Relaxed structures: GeAs2Te4

In GeAs2Te4, one As atom in 8 was replaced by C or Sb. All runs used one cell of 28 atoms, in which the atoms and the lattice relaxed.

GeAs2Te4 (R-3m), relaxed in r2SCAN+rVV10 (VASP):
{"group": "R-3m", "cell": {"a": 4.088, "c": 40.441}, "sites": [["As", "6c", 0, 0, 0.4223], ["Ge", "3a", 0, 0, 0], ["Te", "6c", 0, 0, 0.1275], ["Te", "6c", 0, 0, 0.2902]]}

C substituting for As in GeAs2Te4 (R-3m), 1 in 8, relaxed in r2SCAN+rVV10 (VASP):
{"group": "R3m", "cell": {"a": 8.142, "c": 40.448}, "sites": [["As", "3a", 0, 0, 0.0823], ["As", "9b", 0.1706, 0.3411, 0.4058], ["As", "9b", 0.1746, 0.3492, 0.2528], ["C", "3a", 0, 0, 0.9562], ["Ge", "3a", 0, 0, 0.5078], ["Ge", "9b", 0.1716, 0.3432, 0.8295], ["Te", "3a", 0, 0, 0.2078], ["Te", "3a", 0, 0, 0.3677], ["Te", "3a", 0, 0, 0.6259], ["Te", "3a", 0, 0, 0.7882], ["Te", "9b", 0.0009, 0.5005, 0.7897], ["Te", "9b", 0.0385, 0.5192, 0.6282], ["Te", "9b", 0.1673, 0.3346, 0.7036], ["Te", "9b", 0.1681, 0.3361, 0.5451]]}

C substituting for As in GeAs2Te4 (R-3m), 1 in 8, relaxed in rev-vdW-DF2 (VASP):
{"group": "R3m", "cell": {"a": 8.188, "c": 39.932}, "sites": [["As", "3a", 0, 0, 0.9199], ["As", "9b", 0.0054, 0.5027, 0.9284], ["As", "9b", 0.0152, 0.5076, 0.0789], ["C", "3a", 0, 0, 0.0453], ["Ge", "3a", 0, 0, 0.4921], ["Ge", "9b", 0.0088, 0.5044, 0.5036], ["Te", "3a", 0, 0, 0.2127], ["Te", "3a", 0, 0, 0.371], ["Te", "3a", 0, 0, 0.635], ["Te", "3a", 0, 0, 0.7907], ["Te", "9b", 0.001, 0.5005, 0.2112], ["Te", "9b", 0.0022, 0.5011, 0.6318], ["Te", "9b", 0.006, 0.503, 0.7872], ["Te", "9b", 0.1858, 0.3717, 0.7034]]}

Sb substituting for As in GeAs2Te4 (R-3m), 1 in 8, relaxed in r2SCAN+rVV10 (VASP):
{"group": "R3m", "cell": {"a": 8.218, "c": 40.637}, "sites": [["As", "3a", 0, 0, 0.925], ["As", "9b", 0.1679, 0.3359, 0.2547], ["As", "9b", 0.1691, 0.3382, 0.4099], ["Ge", "3a", 0, 0, 0.5047], ["Ge", "9b", 0.1683, 0.3365, 0.8327], ["Sb", "3a", 0, 0, 0.0798], ["Te", "3a", 0, 0, 0.2092], ["Te", "3a", 0, 0, 0.3726], ["Te", "3a", 0, 0, 0.6261], ["Te", "3a", 0, 0, 0.79], ["Te", "9b", 0.0132, 0.5066, 0.3709], ["Te", "9b", 0.1676, 0.3351, 0.5437], ["Te", "9b", 0.1677, 0.3354, 0.9607], ["Te", "9b", 0.1711, 0.3421, 0.1251]]}

Sb substituting for As in GeAs2Te4 (R-3m), 1 in 8, relaxed in rev-vdW-DF2 (VASP):
{"group": "R3m", "cell": {"a": 8.286, "c": 39.894}, "sites": [["As", "3a", 0, 0, 0.0742], ["As", "9b", 0.0011, 0.5006, 0.0764], ["As", "9b", 0.0033, 0.5016, 0.9249], ["Ge", "3a", 0, 0, 0.4965], ["Ge", "9b", 0.0016, 0.5008, 0.5003], ["Sb", "3a", 0, 0, 0.923], ["Te", "3a", 0, 0, 0.2111], ["Te", "3a", 0, 0, 0.3709], ["Te", "3a", 0, 0, 0.6303], ["Te", "3a", 0, 0, 0.7896], ["Te", "9b", 0.0017, 0.5009, 0.3695], ["Te", "9b", 0.0025, 0.5013, 0.7885], ["Te", "9b", 0.0096, 0.5048, 0.2095], ["Te", "9b", 0.1733, 0.3465, 0.9656]]}
